Relaxed structures: Ta2AsP

A uniaxial stress strained Ta2AsP along [11-20]. Positive strain is tensile. The atoms and the rest of the lattice relaxed, so that the only stress is the imposed one.

Ta2AsP (P-6m2), +1% uniaxial strain along [11-20], relaxed in PBEsol:
{"group": "Amm2", "cell": {"a": 6.759, "b": 3.357, "c": 5.744}, "sites": [["As", "2b", 0.5, 0, 0.9993], ["P", "2a", 0, 0, 0.9993], ["Ta", "4c", 0.24, 0, 0.334]]}

Ta2AsP (P-6m2), +2% uniaxial strain along [11-20], relaxed in PBEsol:
{"group": "Amm2", "cell": {"a": 6.74, "b": 3.391, "c": 5.73}, "sites": [["As", "2b", 0.5, 0, 0.9986], ["P", "2a", 0, 0, 0.9986], ["Ta", "4c", 0.24, 0, 0.3347]]}

Ta2AsP (P-6m2), +3% uniaxial strain along [11-20], relaxed in PBEsol:
{"group": "Amm2", "cell": {"a": 6.721, "b": 3.424, "c": 5.716}, "sites": [["As", "2b", 0.5, 0, 0.9979], ["P", "2a", 0, 0, 0.9979], ["Ta", "4c", 0.24, 0, 0.3354]]}

Ta2AsP (P-6m2), +3% uniaxial strain along [11-20], other dimensions held, relaxed in PBEsol:
{"group": "Amm2", "cell": {"a": 6.78, "b": 3.424, "c": 5.758}, "sites": [["As", "2b", 0.5, 0, 0.9984], ["P", "2a", 0, 0, 0.9984], ["Ta", "4c", 0.2398, 0, 0.3349]]}
